Relaxed structures: Si2CGe

Biaxial strain was applied to Si2CGe in the (100) plane. Positive strain is tensile. Indices refer to the conventional cell of the ordered crystal (Pmc21). The atoms and the rest of the lattice relaxed, so that the only stress is the imposed one.

Si2CGe (Pmc21), relaxed in r2SCAN (VASP):
{"group": "Pmc2_1", "cell": {"a": 3.44, "b": 6.092, "c": 5.723}, "sites": [["C", "2b", 0.5, 0.1408, 0.6259], ["Ge", "2a", 0, 0.3385, 0.1262], ["Si", "2a", 0, 0.2821, 0.534], ["Si", "2b", 0.5, 0.1345, 0.9639]]}

Si2CGe (Pmc21), relaxed in PBEsol (Quantum ESPRESSO):
{"group": "Pmc2_1", "cell": {"a": 3.424, "b": 6.095, "c": 5.707}, "sites": [["C", "2b", 0.5, 0.1391, 0.6255], ["Ge", "2a", 0, 0.3414, 0.1267], ["Si", "2a", 0, 0.2783, 0.5357], ["Si", "2b", 0.5, 0.1339, 0.9621]]}

Si2CGe (Pmc21), relaxed in r2SCAN-L (VASP):
{"group": "Pmc2_1", "cell": {"a": 3.443, "b": 6.099, "c": 5.731}, "sites": [["C", "2b", 0.5, 0.1406, 0.626], ["Ge", "2a", 0, 0.3384, 0.1263], ["Si", "2a", 0, 0.2824, 0.5336], ["Si", "2b", 0.5, 0.1346, 0.9641]]}

Si2CGe (Pmc21), relaxed in AM05 (SIESTA):
{"group": "Pmc2_1", "cell": {"a": 3.435, "b": 6.131, "c": 5.73}, "sites": [["C", "2b", 0.5, 0.1403, 0.6253], ["Ge", "2a", 0, 0.3406, 0.1266], ["Si", "2a", 0, 0.2794, 0.5358], ["Si", "2b", 0.5, 0.1329, 0.9623]]}

Si2CGe (Pmc21), -0.5% biaxial strain in the (100) plane, relaxed in r2SCAN (VASP):
{"group": "Pmc2_1", "cell": {"a": 3.447, "b": 6.062, "c": 5.695}, "sites": [["C", "2b", 0.5, 0.1408, 0.6257], ["Ge", "2a", 0, 0.3387, 0.1261], ["Si", "2a", 0, 0.2813, 0.5343], ["Si", "2b", 0.5, 0.1352, 0.9639]]}

Si2CGe (Pmc21), -0.5% biaxial strain in the (100) plane, relaxed in PBEsol (Quantum ESPRESSO):
{"group": "Pmc2_1", "cell": {"a": 3.433, "b": 6.065, "c": 5.679}, "sites": [["C", "2b", 0.5, 0.1391, 0.6252], ["Ge", "2a", 0, 0.3418, 0.1266], ["Si", "2a", 0, 0.2774, 0.5359], ["Si", "2b", 0.5, 0.1349, 0.9623]]}

Si2CGe (Pmc21), -0.5% biaxial strain in the (100) plane, relaxed in r2SCAN-L (VASP):
{"group": "Pmc2_1", "cell": {"a": 3.449, "b": 6.069, "c": 5.702}, "sites": [["C", "2b", 0.5, 0.1407, 0.6259], ["Ge", "2a", 0, 0.3385, 0.1261], ["Si", "2a", 0, 0.2819, 0.5339], ["Si", "2b", 0.5, 0.1352, 0.9641]]}

Si2CGe (Pmc21), -0.5% biaxial strain in the (100) plane, relaxed in AM05 (SIESTA):
{"group": "Pmc2_1", "cell": {"a": 3.445, "b": 6.101, "c": 5.701}, "sites": [["C", "2b", 0.5, 0.1404, 0.6251], ["Ge", "2a", 0, 0.3409, 0.1264], ["Si", "2a", 0, 0.2786, 0.5361], ["Si", "2b", 0.5, 0.1338, 0.9625]]}

Si2CGe (Pmc21), -1% biaxial strain in the (100) plane, relaxed in r2SCAN (VASP):
{"group": "Pmc2_1", "cell": {"a": 3.454, "b": 6.032, "c": 5.666}, "sites": [["C", "2b", 0.5, 0.1409, 0.6255], ["Ge", "2a", 0, 0.3389, 0.126], ["Si", "2a", 0, 0.2807, 0.5346], ["Si", "2b", 0.5, 0.1357, 0.9639]]}

Si2CGe (Pmc21), -1% biaxial strain in the (100) plane, relaxed in PBEsol (Quantum ESPRESSO):
{"group": "Pmc2_1", "cell": {"a": 3.443, "b": 6.035, "c": 5.65}, "sites": [["C", "2b", 0.5, 0.139, 0.6249], ["Ge", "2a", 0, 0.3423, 0.1265], ["Si", "2a", 0, 0.2763, 0.5362], ["Si", "2b", 0.5, 0.1359, 0.9624]]}

Si2CGe (Pmc21), -1% biaxial strain in the (100) plane, relaxed in r2SCAN-L (VASP):
{"group": "Pmc2_1", "cell": {"a": 3.457, "b": 6.038, "c": 5.673}, "sites": [["C", "2b", 0.5, 0.1408, 0.6257], ["Ge", "2a", 0, 0.3385, 0.1259], ["Si", "2a", 0, 0.2813, 0.5343], ["Si", "2b", 0.5, 0.1356, 0.9641]]}

Si2CGe (Pmc21), -1% biaxial strain in the (100) plane, relaxed in AM05 (SIESTA):
{"group": "Pmc2_1", "cell": {"a": 3.454, "b": 6.071, "c": 5.672}, "sites": [["C", "2b", 0.5, 0.1404, 0.6248], ["Ge", "2a", 0, 0.3414, 0.1263], ["Si", "2a", 0, 0.2776, 0.5363], ["Si", "2b", 0.5, 0.1347, 0.9626]]}

Si2CGe (Pmc21), -1.5% biaxial strain in the (100) plane, relaxed in r2SCAN (VASP):
{"group": "Pmc2_1", "cell": {"a": 3.461, "b": 6.001, "c": 5.637}, "sites": [["C", "2b", 0.5, 0.1411, 0.6253], ["Ge", "2a", 0, 0.339, 0.1258], ["Si", "2a", 0, 0.2801, 0.5349], ["Si", "2b", 0.5, 0.1362, 0.964]]}

Si2CGe (Pmc21), -1.5% biaxial strain in the (100) plane, relaxed in PBEsol (Quantum ESPRESSO):
{"group": "Pmc2_1", "cell": {"a": 3.451, "b": 6.004, "c": 5.622}, "sites": [["C", "2b", 0.5, 0.1391, 0.6246], ["Ge", "2a", 0, 0.3426, 0.1263], ["Si", "2a", 0, 0.2754, 0.5366], ["Si", "2b", 0.5, 0.1367, 0.9625]]}

Si2CGe (Pmc21), -1.5% biaxial strain in the (100) plane, relaxed in r2SCAN-L (VASP):
{"group": "Pmc2_1", "cell": {"a": 3.464, "b": 6.008, "c": 5.645}, "sites": [["C", "2b", 0.5, 0.141, 0.6255], ["Ge", "2a", 0, 0.3384, 0.1257], ["Si", "2a", 0, 0.2808, 0.5346], ["Si", "2b", 0.5, 0.1361, 0.9641]]}

Si2CGe (Pmc21), -1.5% biaxial strain in the (100) plane, relaxed in AM05 (SIESTA):
{"group": "Pmc2_1", "cell": {"a": 3.464, "b": 6.04, "c": 5.644}, "sites": [["C", "2b", 0.5, 0.1404, 0.6244], ["Ge", "2a", 0, 0.3417, 0.1261], ["Si", "2a", 0, 0.2767, 0.5367], ["Si", "2b", 0.5, 0.1356, 0.9628]]}

Si2CGe (Pmc21), -1.5% biaxial strain in the (100) plane, other dimensions held, relaxed in r2SCAN (VASP):
{"group": "Pmc2_1", "cell": {"a": 3.44, "b": 6.001, "c": 5.637}, "sites": [["C", "2b", 0.5, 0.1407, 0.6253], ["Ge", "2a", 0, 0.3398, 0.1262], ["Si", "2a", 0, 0.2799, 0.5348], ["Si", "2b", 0.5, 0.1362, 0.9637]]}

Si2CGe (Pmc21), -1.5% biaxial strain in the (100) plane, other dimensions held, relaxed in PBEsol (Quantum ESPRESSO):
{"group": "Pmc2_1", "cell": {"a": 3.423, "b": 6.004, "c": 5.622}, "sites": [["C", "2b", 0.5, 0.1386, 0.6247], ["Ge", "2a", 0, 0.3435, 0.1268], ["Si", "2a", 0, 0.2754, 0.5363], ["Si", "2b", 0.5, 0.1365, 0.9622]]}

Si2CGe (Pmc21), -1.5% biaxial strain in the (100) plane, other dimensions held, relaxed in r2SCAN-L (VASP):
{"group": "Pmc2_1", "cell": {"a": 3.443, "b": 6.008, "c": 5.645}, "sites": [["C", "2b", 0.5, 0.1408, 0.6255], ["Ge", "2a", 0, 0.3391, 0.126], ["Si", "2a", 0, 0.2807, 0.5345], ["Si", "2b", 0.5, 0.136, 0.9639]]}

Si2CGe (Pmc21), -1.5% biaxial strain in the (100) plane, other dimensions held, relaxed in AM05 (SIESTA):
{"group": "Pmc2_1", "cell": {"a": 3.435, "b": 6.04, "c": 5.644}, "sites": [["C", "2b", 0.5, 0.1401, 0.6245], ["Ge", "2a", 0, 0.3425, 0.1266], ["Si", "2a", 0, 0.2768, 0.5365], ["Si", "2b", 0.5, 0.1353, 0.9624]]}
